Relaxed structures: Al2NP

In Al2NP, every N atom was replaced by As or Sb. Each began in the structure of Al2NP, and the atoms and the lattice relaxed within its symmetry.

Al2NP (R-3m), relaxed in LDA (Quantum ESPRESSO):
{"group": "R-3m", "cell": {"a": 3.114, "c": 16.522}, "sites": [["Al", "6c", 0, 0, 0.2361], ["N", "3b", 0, 0, 0.5], ["P", "3a", 0, 0, 0]]}

Al2AsP (R-3m), relaxed in LDA (Quantum ESPRESSO):
{"group": "R-3m", "cell": {"a": 3.587, "c": 17.996}, "sites": [["Al", "6c", 0, 0, 0.2548], ["As", "3b", 0, 0, 0.5], ["P", "3a", 0, 0, 0]]}

Al2SbP (R-3m), relaxed in PBEsol (VASP):
{"group": "R-3m", "cell": {"a": 3.673, "c": 19.853}, "sites": [["Al", "6c", 0, 0, 0.2642], ["P", "3a", 0, 0, 0], ["Sb", "3b", 0, 0, 0.5]]}

Al2SbP (R-3m), relaxed in LDA (Quantum ESPRESSO):
{"group": "R-3m", "cell": {"a": 3.652, "c": 19.661}, "sites": [["Al", "6c", 0, 0, 0.2639], ["P", "3a", 0, 0, 0], ["Sb", "3b", 0, 0, 0.5]]}
